Relaxed structures: Sr4SSe3

In Sr4SSe3, one S atom in 4 was replaced by P or Cl. All runs used one cell of 32 atoms, in which the atoms and the lattice relaxed.

Sr4SSe3 (R-3m), relaxed in PBE (CP2K):
{"group": "R-3m", "cell": {"a": 4.43, "c": 43.435}, "sites": [["S", "3a", 0, 0, 0], ["Se", "3b", 0, 0, 0.5], ["Se", "6c", 0, 0, 0.2513], ["Sr", "6c", 0, 0, 0.1243], ["Sr", "6c", 0, 0, 0.3729]]}

P substituting for S in Sr4SSe3 (R-3m), 1 in 4, spin-polarized, relaxed in PBEsol (GPAW):
{"group": "R-3m", "cell": {"a": 8.738, "c": 42.347}, "sites": [["P", "3a", 0, 0, 0], ["S", "9e", 0, 0.5, 0], ["Se", "3b", 0, 0, 0.5], ["Se", "6c", 0, 0, 0.2509], ["Se", "9d", 0, 0.5, 0.5], ["Se", "18h", 0.0008, 0.5004, 0.7485], ["Sr", "6c", 0, 0, 0.1241], ["Sr", "6c", 0, 0, 0.3729], ["Sr", "18h", 0.0005, 0.5002, 0.1243], ["Sr", "18h", 0.0056, 0.5028, 0.3727]]}

Cl substituting for S in Sr4SSe3 (R-3m), 1 in 4, relaxed in PBEsol (GPAW):
{"group": "R-3m", "cell": {"a": 8.686, "c": 42.457}, "sites": [["Cl", "3a", 0, 0, 0], ["S", "9e", 0, 0.5, 0], ["Se", "3b", 0, 0, 0.5], ["Se", "6c", 0, 0, 0.2505], ["Se", "9d", 0, 0.5, 0.5], ["Se", "18h", 0.0021, 0.501, 0.7479], ["Sr", "6c", 0, 0, 0.1244], ["Sr", "6c", 0, 0, 0.373], ["Sr", "18h", 0.0015, 0.5008, 0.1246], ["Sr", "18h", 0.0106, 0.5053, 0.3742]]}

Cl substituting for S in Sr4SSe3 (R-3m), 1 in 4, relaxed in PBE (CP2K):
{"group": "R-3m", "cell": {"a": 8.877, "c": 43.352}, "sites": [["Cl", "3a", 0, 0, 0], ["S", "9e", 0, 0.5, 0], ["Se", "3b", 0, 0, 0.5], ["Se", "6c", 0, 0, 0.2504], ["Se", "9d", 0, 0.5, 0.5], ["Se", "18h", 0.0021, 0.501, 0.7479], ["Sr", "6c", 0, 0, 0.1244], ["Sr", "6c", 0, 0, 0.373], ["Sr", "18h", 0.0017, 0.5009, 0.1248], ["Sr", "18h", 0.0117, 0.5058, 0.3744]]}
